Tetragonal ZrV2N3 from first principles

ZrV2N3 was derived from ZrTi2N3 (P4/nmm; itself made from TiN by substitution) by replacing Ti by V.

How was it computed?
We optimised the atoms and lattice with plane-wave r2SCAN in our DFT code, keeping the symmetry. For comparison we relaxed it with the hybrid HSE06 (our DFT code), PBEsol (our DFT code) and the machine-learned potential PET-OMat-S.

Computing times, on virtual CPUs of a shared AMD EPYC server
Method | k-points | One run
r2SCAN (our DFT code) | 11×11×3 | 31 s on 1 CPU
r2SCAN (VASP) | 11×11×3 | not given
PBEsol (our DFT code) | 11×11×3 | 21 s on 1 CPU
mBEEF (VASP) | 11×11×3 | not given
r2SCAN+SOC (our DFT code) | 11×11×3 | 87 s on 1 CPU
HSE06 (our DFT code) | 10×10×3 | 50 s on 6 CPUs
PET-OMat-S | n/a | under 1 s on 1 CPU
One run is the wall time to compute the 12-atom cell from scratch, at fixed geometry with those k-points, plus any analysis of its bands, orbitals and charges, which differs between methods.

A machine-learned potential finds that this structure, once disturbed, distorts and gains at least 21 meV per atom. HSE06 tends to make a metal's bands too wide and its moments too large, so a GGA is often nearer to measurement. The density of states is a broadened average over interpolated bands, and can be 20% or more from the value at the Fermi level itself.

Where are the atoms?
The crystal is tetragonal (P4/nmm). Its primitive cell in extended XYZ format, in Å:
12
Lattice="3.0463 0 0 0 3.0463 0 0 0 12.9658" pbc="T T T"
N 1.523 0 9.929
N 0 1.523 11.986
N 1.523 0 0.979
N 0 1.523 3.036
N 1.523 0 5.368
N 0 1.523 7.598
V 0 1.523 10.045
V 1.523 0 11.911
V 0 1.523 1.055
V 1.523 0 2.92
Zr 1.523 0 7.805
Zr 0 1.523 5.16

What does the calculation predict?
Formation energy (eV/atom): r2SCAN gives −1.314, HSE06 gives −1.188, PBEsol gives −1.306, PET-OMat-S gives −1.212
Volume per atom (Å³): r2SCAN gives 10.03, HSE06 gives 9.86, PBEsol gives 9.81, PET-OMat-S gives 10.16
Density of states within 0.4 eV of E_F (states/eV per atom): r2SCAN gives 0.69, HSE06 gives 0.40, PBEsol gives 0.71

It has no band gap in r2SCAN, and the states at the Fermi level are mainly V d. It has none in HSE06 either. The hybrid HISS in our DFT code has no result, as its electronic state failed the program's own checks.

What is known of its stability?
At 0 K, PBEsol finds it unstable, with imaginary vibration at the zone centre (down to 169i cm⁻¹).